Relaxed structures: MgMn5Se6

In MgMn5Se6, a fraction x of the Mn atoms was replaced by Zn. Every composition used one cell of 12 atoms with 5 of these sites, and the atoms and the lattice relaxed.

MgMn5Se6 (P-62m), spin-polarized, relaxed in r2SCAN (VASP):
{"group": "P-62m", "cell": {"a": 7.769, "c": 5.599}, "sites": [["Mg", "1b", 0, 0, 0.5], ["Mn", "2d", "1/3", "2/3", 0.5], ["Mn", "3f", 0, 0.3333, 0], ["Se", "1a", 0, 0, 0], ["Se", "2c", "1/3", "2/3", 0], ["Se", "3g", 0, 0.3344, 0.5]]}

MgMn5Se6 (P-62m), spin-polarized, relaxed in PBEsol (Quantum ESPRESSO):
{"group": "P-62m", "cell": {"a": 7.676, "c": 5.404}, "sites": [["Mg", "1a", 0, 0, 0], ["Mn", "2c", "1/3", "2/3", 0], ["Mn", "3g", 0, 0.6655, 0.5], ["Se", "1b", 0, 0, 0.5], ["Se", "2d", "1/3", "2/3", 0.5], ["Se", "3f", 0, 0.6604, 0]]}

MgMn4ZnSe6 (Amm2), spin-polarized, unstable to distortion according to a learned potential, relaxed in PBEsol (Quantum ESPRESSO):
{"group": "Amm2", "cell": {"a": 5.5, "b": 13.108, "c": 7.636}, "sites": [["Mg", "2a", 0, 0, 0.0006], ["Mn", "4d", 0, 0.1658, 0.4989], ["Mn", "4e", 0.5, 0.1669, 0.8334], ["Se", "2a", 0, 0, 0.3371], ["Se", "2b", 0.5, 0, 0.009], ["Se", "4d", 0, 0.1695, 0.8286], ["Se", "4e", 0.5, 0.1633, 0.4983], ["Zn", "2b", 0.5, 0, 0.3348]]}

MgMn2Zn3Se6 (P-62m), spin-polarized, unstable to distortion according to a learned potential, relaxed in PBEsol (Quantum ESPRESSO):
{"group": "P-62m", "cell": {"a": 7.486, "c": 5.594}, "sites": [["Mg", "1b", 0, 0, 0.5], ["Mn", "2d", "1/3", "2/3", 0.5], ["Se", "1a", 0, 0, 0], ["Se", "2c", "1/3", "2/3", 0], ["Se", "3g", 0, 0.3395, 0.5], ["Zn", "3f", 0, 0.3341, 0]]}

MgMnZn4Se6 (P-6), spin-polarized, unstable to distortion according to a learned potential, relaxed in PBEsol (Quantum ESPRESSO):
{"group": "P-6", "cell": {"a": 7.391, "c": 5.691}, "sites": [["Mg", "1b", 0, 0, 0.5], ["Mn", "1f", "2/3", "1/3", 0.5], ["Se", "1a", 0, 0, 0], ["Se", "1c", "1/3", "2/3", 0], ["Se", "1e", "2/3", "1/3", 0], ["Se", "3k", 0.0052, 0.3458, 0.5], ["Zn", "1d", "1/3", "2/3", 0.5], ["Zn", "3j", 0.0011, 0.3356, 0]]}

MgZn5Se6 (P-62m), unstable to distortion according to a learned potential, relaxed in r2SCAN (VASP):
{"group": "P-62m", "cell": {"a": 7.303, "c": 6.01}, "sites": [["Mg", "1b", 0, 0, 0.5], ["Se", "1a", 0, 0, 0], ["Se", "2c", "1/3", "2/3", 0], ["Se", "3g", 0, 0.3445, 0.5], ["Zn", "2d", "1/3", "2/3", 0.5], ["Zn", "3f", 0, 0.3355, 0]]}

MgZn5Se6 (P-62m), unstable to distortion according to a learned potential, relaxed in PBEsol (Quantum ESPRESSO):
{"group": "P-62m", "cell": {"a": 7.318, "c": 5.79}, "sites": [["Mg", "1a", 0, 0, 0], ["Se", "1b", 0, 0, 0.5], ["Se", "2d", "1/3", "2/3", 0.5], ["Se", "3f", 0, 0.654, 0], ["Zn", "2c", "1/3", "2/3", 0], ["Zn", "3g", 0, 0.6644, 0.5]]}
